Relaxed structures: NiSi2

Biaxial strain was applied to NiSi2 in the (001) plane. Positive strain is tensile. The atoms and the rest of the lattice relaxed, so that the only stress is the imposed one.

NiSi2 (Fm-3m), relaxed in WC (SIESTA):
{"group": "Fm-3m", "cell": {"a": 5.409}, "sites": [["Ni", "4a", 0, 0, 0], ["Si", "8c", 0.25, 0.25, 0.25]]}

NiSi2 (Fm-3m), -1.5% biaxial strain in the (001) plane, relaxed in r2SCAN (VASP):
{"group": "I4/mmm", "cell": {"a": 3.75, "c": 5.499}, "sites": [["Ni", "2a", 0, 0, 0], ["Si", "4d", 0, 0.5, 0.25]]}

NiSi2 (Fm-3m), -1.5% biaxial strain in the (001) plane, relaxed in PBEsol (VASP):
{"group": "I4/mmm", "cell": {"a": 3.755, "c": 5.506}, "sites": [["Ni", "2a", 0, 0, 0], ["Si", "4d", 0, 0.5, 0.25]]}

NiSi2 (Fm-3m), -1.5% biaxial strain in the (001) plane, relaxed in WC (SIESTA):
{"group": "I4/mmm", "cell": {"a": 3.768, "c": 5.525}, "sites": [["Ni", "2a", 0, 0, 0], ["Si", "4d", 0, 0.5, 0.25]]}

NiSi2 (Fm-3m), -0.75% biaxial strain in the (001) plane, relaxed in r2SCAN (VASP):
{"group": "I4/mmm", "cell": {"a": 3.778, "c": 5.448}, "sites": [["Ni", "2a", 0, 0, 0], ["Si", "4d", 0, 0.5, 0.25]]}

NiSi2 (Fm-3m), -0.75% biaxial strain in the (001) plane, relaxed in PBEsol (VASP):
{"group": "I4/mmm", "cell": {"a": 3.783, "c": 5.45}, "sites": [["Ni", "2a", 0, 0, 0], ["Si", "4d", 0, 0.5, 0.25]]}

NiSi2 (Fm-3m), -0.75% biaxial strain in the (001) plane, relaxed in WC (SIESTA):
{"group": "I4/mmm", "cell": {"a": 3.796, "c": 5.467}, "sites": [["Ni", "2a", 0, 0, 0], ["Si", "4d", 0, 0.5, 0.25]]}

NiSi2 (Fm-3m), +0.75% biaxial strain in the (001) plane, relaxed in r2SCAN (VASP):
{"group": "I4/mmm", "cell": {"a": 3.835, "c": 5.321}, "sites": [["Ni", "2a", 0, 0, 0], ["Si", "4d", 0, 0.5, 0.25]]}

NiSi2 (Fm-3m), +0.75% biaxial strain in the (001) plane, relaxed in PBEsol (VASP):
{"group": "I4/mmm", "cell": {"a": 3.84, "c": 5.333}, "sites": [["Ni", "2a", 0, 0, 0], ["Si", "4d", 0, 0.5, 0.25]]}

NiSi2 (Fm-3m), +0.75% biaxial strain in the (001) plane, relaxed in WC (SIESTA):
{"group": "I4/mmm", "cell": {"a": 3.854, "c": 5.354}, "sites": [["Ni", "2a", 0, 0, 0], ["Si", "4d", 0, 0.5, 0.25]]}

NiSi2 (Fm-3m), +1.5% biaxial strain in the (001) plane, relaxed in r2SCAN (VASP):
{"group": "I4/mmm", "cell": {"a": 3.864, "c": 5.269}, "sites": [["Ni", "2a", 0, 0, 0], ["Si", "4d", 0, 0.5, 0.25]]}

NiSi2 (Fm-3m), +1.5% biaxial strain in the (001) plane, relaxed in PBEsol (VASP):
{"group": "I4/mmm", "cell": {"a": 3.869, "c": 5.277}, "sites": [["Ni", "2a", 0, 0, 0], ["Si", "4d", 0, 0.5, 0.25]]}

NiSi2 (Fm-3m), +1.5% biaxial strain in the (001) plane, relaxed in LDA (GPAW):
{"group": "I4/mmm", "cell": {"a": 3.844, "c": 5.242}, "sites": [["Ni", "2a", 0, 0, 0], ["Si", "4d", 0, 0.5, 0.25]]}

NiSi2 (Fm-3m), +1.5% biaxial strain in the (001) plane, relaxed in WC (SIESTA):
{"group": "I4/mmm", "cell": {"a": 3.882, "c": 5.299}, "sites": [["Ni", "2a", 0, 0, 0], ["Si", "4d", 0, 0.5, 0.25]]}

NiSi2 (Fm-3m), +1.5% biaxial strain in the (001) plane, other dimensions held, relaxed in r2SCAN (VASP):
{"group": "I4/mmm", "cell": {"a": 3.864, "c": 5.384}, "sites": [["Ni", "2a", 0, 0, 0], ["Si", "4d", 0, 0.5, 0.25]]}

NiSi2 (Fm-3m), +1.5% biaxial strain in the (001) plane, other dimensions held, relaxed in PBEsol (VASP):
{"group": "I4/mmm", "cell": {"a": 3.869, "c": 5.391}, "sites": [["Ni", "2a", 0, 0, 0], ["Si", "4d", 0, 0.5, 0.25]]}

NiSi2 (Fm-3m), +1.5% biaxial strain in the (001) plane, other dimensions held, relaxed in WC (SIESTA):
{"group": "I4/mmm", "cell": {"a": 3.882, "c": 5.409}, "sites": [["Ni", "2a", 0, 0, 0], ["Si", "4d", 0, 0.5, 0.25]]}
